Sr3Ru2S7 (C2/m)

This crystal was derived from Sr3Ir2S7 (C2/m; itself made from Sr3Ir2O7 by substitution) by replacing Ir by Ru.

How was it computed?
The DFT code relaxed the cell in PBEsol, with the DFT code's soft PAW datasets, plane waves to 420 eV, Gaussian smearing of 0.1 eV. A copy was also relaxed with the machine-learned potential PET-OMat-S.

Computing times, on virtual CPUs of a shared Intel Xeon (Granite Rapids) server
Method | k-points | One run
PBEsol | 7×7×3 | 50 s on 1 CPU
r2SCAN | 7×7×3 | 3 min on 2 CPUs
PET-OMat-S | n/a | under 1 s on 1 CPU
One run is the wall time to compute the 12-atom cell from scratch, at fixed geometry with those k-points, plus any analysis of its bands, orbitals and charges, which differs between methods.

A machine-learned potential finds that this structure, once disturbed, distorts and gains at least 103 meV per atom. The density of states is a broadened average over interpolated bands, and can be 20% or more from the value at the Fermi level itself. The formation energy's elemental references include the S8 molecule.

Where are the atoms?
The crystal is monoclinic (C2/m). Its primitive cell in fractional coordinates:
a, b, c = 4.409, 4.409, 13.231 Å; α, β, γ = 99.83°, 99.83°, 91.2°
S 0.8006 0.8006 0.5963
S 0.1994 0.1994 0.4037
S 0 0 0
S 0.4078 0.8441 0.8191
S 0.8441 0.4078 0.8191
S 0.5922 0.1559 0.1809
S 0.1559 0.5922 0.1809
Sr 0.5 0.5 0
Sr 0.3118 0.3118 0.6324
Sr 0.6882 0.6882 0.3676
Ru 0.901 0.901 0.7773
Ru 0.099 0.099 0.2227

What is known of its stability?
At 0 K, PET-OMat-S finds it unstable, with imaginary vibration at the zone centre (down to 104i cm⁻¹).

What does the calculation predict?
Formation energy (eV/atom): PBEsol gives −1.093, PET-OMat-S gives −1.007
Volume per atom (Å³): PBEsol gives 20.78, PET-OMat-S gives 21.93
Bulk modulus (GPa): PET-OMat-S gives 62
Density of states within 0.4 eV of E_F (states/eV per atom): PBEsol gives 0.52

It has no band gap in PBEsol, and the states at the Fermi level are mainly Ru d and S p.